Trigonal CsKO8BrCl from first principles

This crystal was derived from CsKO8Cl2 (R-3m) by replacing 50% of the Cl by Br in an ordered pattern.

Method
We optimised the atoms and lattice with plane-wave HSE06 in VASP, keeping the symmetry. For comparison we relaxed it with r2SCAN (VASP) and the machine-learned potential SevenNet-l3i5.

Computing times, on virtual CPUs of a shared Intel Xeon server
Method | k-points | One run
HSE06 (VASP) | 2×2×2 | 6.6 min on 1 CPU
r2SCAN (VASP) | 6×6×6 | 4 min on 2 CPUs
LAK (VASP) | 6×6×6 | 12 min on 1 CPU
mTASK (VASP) | 6×6×6 | 40 min on 1 CPU
MN12-SX (VASP) | 3×3×3 | 2.1 min on 16 CPUs
HSE06+BSE (VASP) | 5×5×5 | 23 min on 16 CPUs
SevenNet-l3i5 | n/a | 1.1 s on 1 CPU
One run is the wall time to compute the 12-atom cell from scratch, at fixed geometry with those k-points, plus any analysis of its bands, orbitals and charges, which differs between methods. Semilocal runs correct the energies, forces and stresses of HSE06 (VASP) for a coarse k-mesh, and a single run's time leaves them out. The time of a method with +BSE in its name includes its semilocal bands and screening, but not the run whose gap it borrows.

The formation energy's elemental references include the Br2 molecule. The HSE06 k-mesh is coarse, which can put its gap about 0.1 eV off.

Structure
{"space_group": "R3m (No. 160, hexagonal axes)", "abc_angstrom": [5.946, 5.946, 22.039], "angles": [90, 90, 120], "sites": [["O", "3a", 0, 0, 0.1597], ["O", "3a", 0, 0, 0.8317], ["O", "9b", 0.1476, 0.2952, 0.2578], ["O", "9b", 0.5357, 0.0713, 0.0782], ["Br", "3a", 0, 0, 0.2329], ["Cl", "3a", 0, 0, 0.7669], ["K", "3a", 0, 0, 0.4973], ["Cs", "3a", 0, 0, 0.0034]]}

Properties
Property | Method and value
Band gap (eV) | HSE06 gives 5.86, r2SCAN gives 4.11
Formation energy (eV/atom) | HSE06 gives −0.540, r2SCAN gives −0.613, SevenNet-l3i5 gives −0.525
Volume per atom (Å³) | HSE06 gives 18.74, r2SCAN gives 17.70, SevenNet-l3i5 gives 19.48
Bulk modulus (GPa) | HSE06 gives 13, r2SCAN gives 18, SevenNet-l3i5 gives 12

In HSE06 the gap is direct; the valence edge is mainly O p; the conduction edge is mainly O p and Br s. In GPAW, PBEsol gives a formation energy of −0.572 eV/atom (while in VASP it gives −0.642 eV/atom). Excitons were added by the Bethe-Salpeter equation (HSE06+BSE, in VASP), on PBEsol bands moved rigidly to the gap of HSE06. In tests, such excitons' binding energies lay up to 35% above those of published calculations. The ions are held still. In a polar crystal their screening weakens the real binding, at times severalfold if it is well under 1 eV. HSE06's gap is often 1 to 3 eV too narrow in a wide-gap crystal, and about 1 eV in a thin film, which puts the excitons too low by as much, and an index up to 15% too high. In HSE06+BSE, the lowest direct exciton's binding energy is 3.49 eV and the lowest bright exciton's energy is 4.31 eV. The binding energy counts from the smallest direct gap, and that exciton is dark or weak.

Stability
At 0 K, PBEsol in the program VASP finds a vibration that is very soft or unstable, though PBEsol in the program GPAW finds no imaginary vibration at the zone centre.